Relaxed structures: TiSi

Films of TiSi with (100) faces were cut to different thicknesses. Each has the bulk's composition, and bare surfaces. The in-plane lattice was held at the bulk's, and all atoms relaxed.

TiSi (Cmmm), relaxed in rVV10 (VASP):
{"group": "Cmmm", "cell": {"a": 3.663, "b": 4.21, "c": 3.814}, "sites": [["Si", "2d", 0, 0, 0.5], ["Ti", "2b", 0, 0.5, 0]]}

The (100) surface of TiSi (Cmmm), 5.4 Å film, relaxed in rVV10 (VASP):
6
Lattice="3.8146 0 0 0 4.2093 0 0 0 16.6045" pbc="T T F"
Si 1.907 3.996 6.401
Ti 0 1.891 6.466
Si 1.907 1.891 8.302
Ti 0 3.996 8.302
Ti 0 1.891 10.139
Si 1.907 3.996 10.203

The (100) surface of TiSi (Cmmm), 9.0 Å film, relaxed in rVV10 (VASP):
10
Lattice="3.8146 0 0 0 4.2093 0 0 0 20.2091" pbc="T T F"
Ti 0 1.891 6.417
Si 1.907 3.996 6.385
Si 1.907 1.891 8.223
Ti 0 3.996 8.319
Ti 0 1.891 10.105
Si 1.907 3.996 10.105
Ti 0 3.996 11.89
Si 1.907 1.891 11.986
Ti 0 1.891 13.792
Si 1.907 3.996 13.824

The (100) surface of TiSi (Cmmm), 12.6 Å film, relaxed in r2SCAN (our DFT code):
14
Lattice="3.805 0 0 0 4.1327 0 0 0 23.8136" pbc="T T F"
Ti 0 1.857 6.418
Si 1.903 3.923 6.432
Si 1.903 1.857 8.194
Ti 0 3.923 8.305
Ti 0 1.857 10.075
Si 1.903 3.923 10.089
Si 1.903 1.857 11.907
Ti 0 3.923 11.907
Ti 0 1.857 13.738
Si 1.903 3.923 13.725
Ti 0 3.923 15.509
Si 1.903 1.857 15.62
Ti 0 1.857 17.395
Si 1.903 3.923 17.381

The (100) surface of TiSi (Cmmm), 12.6 Å film, relaxed in PBEsol (our DFT code):
14
Lattice="3.7854 0 0 0 4.1059 0 0 0 23.8136" pbc="T T F"
Ti 0 1.845 6.461
Si 1.893 3.897 6.471
Si 1.893 1.845 8.224
Ti 0 3.897 8.339
Ti 0 1.845 10.085
Si 1.893 3.897 10.103
Si 1.893 1.845 11.907
Ti 0 3.897 11.907
Ti 0 1.845 13.729
Si 1.893 3.897 13.711
Ti 0 3.897 15.475
Si 1.893 1.845 15.589
Si 1.893 3.897 17.342
Ti 0 1.845 17.353

The (100) surface of TiSi (Cmmm), 12.6 Å film, relaxed in rVV10 (VASP):
14
Lattice="3.8146 0 0 0 4.2093 0 0 0 23.8136" pbc="T T F"
Ti 0 1.891 6.411
Si 1.907 3.996 6.386
Si 1.907 1.891 8.19
Ti 0 3.996 8.3
Ti 0 1.891 10.064
Si 1.907 3.996 10.082
Si 1.907 1.891 11.907
Ti 0 3.996 11.907
Ti 0 1.891 13.75
Si 1.907 3.996 13.732
Ti 0 3.996 15.514
Si 1.907 1.891 15.623
Ti 0 1.891 17.402
Si 1.907 3.996 17.428

The (100) surface of TiSi (Cmmm), 16.2 Å film, relaxed in r2SCAN (our DFT code):
18
Lattice="3.805 0 0 0 4.1327 0 0 0 27.4181" pbc="T T F"
Ti 0 1.857 6.406
Si 1.903 3.923 6.419
Si 1.903 1.857 8.178
Ti 0 3.923 8.29
Ti 0 1.857 10.059
Si 1.903 3.923 10.076
Si 1.903 1.857 11.877
Ti 0 3.923 11.89
Ti 0 1.857 13.709
Si 1.903 3.923 13.709
Si 1.903 1.857 15.541
Ti 0 3.923 15.529
Si 1.903 3.923 17.342
Ti 0 1.857 17.359
Ti 0 3.923 19.128
Si 1.903 1.857 19.24
Ti 0 1.857 21.012
Si 1.903 3.923 20.999

The (100) surface of TiSi (Cmmm), 16.2 Å film, relaxed in PBEsol (our DFT code):
18
Lattice="3.7854 0 0 0 4.1059 0 0 0 27.4181" pbc="T T F"
Ti 0 1.845 6.453
Si 1.893 3.897 6.466
Si 1.893 1.845 8.217
Ti 0 3.897 8.33
Ti 0 1.845 10.08
Si 1.893 3.897 10.098
Si 1.893 1.845 11.89
Ti 0 3.897 11.901
Ti 0 1.845 13.709
Si 1.893 3.897 13.709
Si 1.893 1.845 15.528
Ti 0 3.897 15.518
Ti 0 1.845 17.338
Si 1.893 3.897 17.32
Ti 0 3.897 19.089
Si 1.893 1.845 19.201
Ti 0 1.845 20.965
Si 1.893 3.897 20.953

The (100) surface of TiSi (Cmmm), 16.2 Å film, relaxed in rVV10 (VASP):
18
Lattice="3.8146 0 0 0 4.2093 0 0 0 27.4181" pbc="T T F"
Ti 0 1.891 6.39
Si 1.907 3.996 6.365
Si 1.907 1.891 8.164
Ti 0 3.996 8.275
Ti 0 1.891 10.04
Si 1.907 3.996 10.062
Si 1.907 1.891 11.87
Ti 0 3.996 11.884
Ti 0 1.891 13.709
Si 1.907 3.996 13.709
Si 1.907 1.891 15.548
Ti 0 3.996 15.535
Ti 0 1.891 17.378
Si 1.907 3.996 17.356
Ti 0 3.996 19.143
Si 1.907 1.891 19.254
Ti 0 1.891 21.028
Si 1.907 3.996 21.053
